Crystal record: Eu2Rh3Ag7 (P2/m)

The starting structure is that of Ce2Cu7Zn3 (P2/m), with Ce replaced by Eu, Zn replaced by Rh, and Cu replaced by Ag.

VASP relaxed the atoms and the lattice in PBE+U, with PBE PAW potentials (Rh_pv, Ag, Eu), a 520 eV cutoff, Gaussian smearing of 0.1 eV, U = 6 eV on Eu f and 5×6×3 k-points along the computed cell's own vectors. The spins are collinear and spin–orbit coupling is left out, so no moment has an orbital part. An atom's moment is the part within a sphere round it, so the atoms' moments needn't add up to the cell's. In a test, a search of spin orders like the one below ended with antiparallel spins for three in four known antiferromagnets, and with parallel ones for seven in eight ferromagnets.

Computing times, on virtual CPUs of a shared Intel Xeon server
Method | k-points | Work | Runs | Total CPU time
PBE+U (VASP) | 5×6×3 | 1 cell of 12 atoms, relaxed | 7 | 60 h
A total includes any relaxation, mostly from another method's geometry, and further runs for band edges, spin states, other properties or references, whose cells and meshes can differ.

The PBE+U formation energy is against the pure elements, each relaxed by the same method, and has no fitted corrections. In a test on known compounds, such values lay typically 0.05 eV per atom from measured enthalpies, and over 0.18 in one case of ten. It doesn't show whether the crystal is stable against other compounds.

The crystal is monoclinic (P2/m). Its 12-atom cell in fractional coordinates:
a, b, c = 5.667, 4.571, 9.521 Å; α, β, γ = 90°, 88.09°, 90°
Rh 0.78 0.5 0.2442
Rh 0.22 0.5 0.7558
Rh 0 0.5 0
Ag 0.5 0.5 0.5
Ag 0.5 0.5 0
Ag 0 0.5 0.5
Ag 0.7674 0 0.0879
Ag 0.2528 0 0.5965
Ag 0.2326 0 0.9121
Ag 0.7472 0 0.4035
Eu 0.7472 0 0.756
Eu 0.2528 0 0.244

Spin moments in μB, in the same order of atoms:
PBE+U: −0.10 −0.10 −0.13 0.00 0.00 0.00 0.00 0.00 0.00 0.00 6.73 6.73

Net spin moment of the 12-atom cell: PBE+U gives 13.86 μB
Formation energy: PBE+U gives −0.097 eV/atom
Volume: PBE+U gives 20.54 Å³ per atom

In PBE+U the state given has parallel spins, and no gap or one of under 0.1 eV. Its spins started with sizes of 7 μB on Eu. The crystal was first relaxed from a start with parallel spins, and two other patterns of signs were then tried at that geometry. The first state is the one given. The nearest other had antiparallel spins that cancel, and lay within 1 meV per atom of Eu of it, above or below. So small a difference leaves the true order open. The relaxation kept the symmetry of the atoms and their starting spins. Any distortions of under 0.02 Å were then averaged out.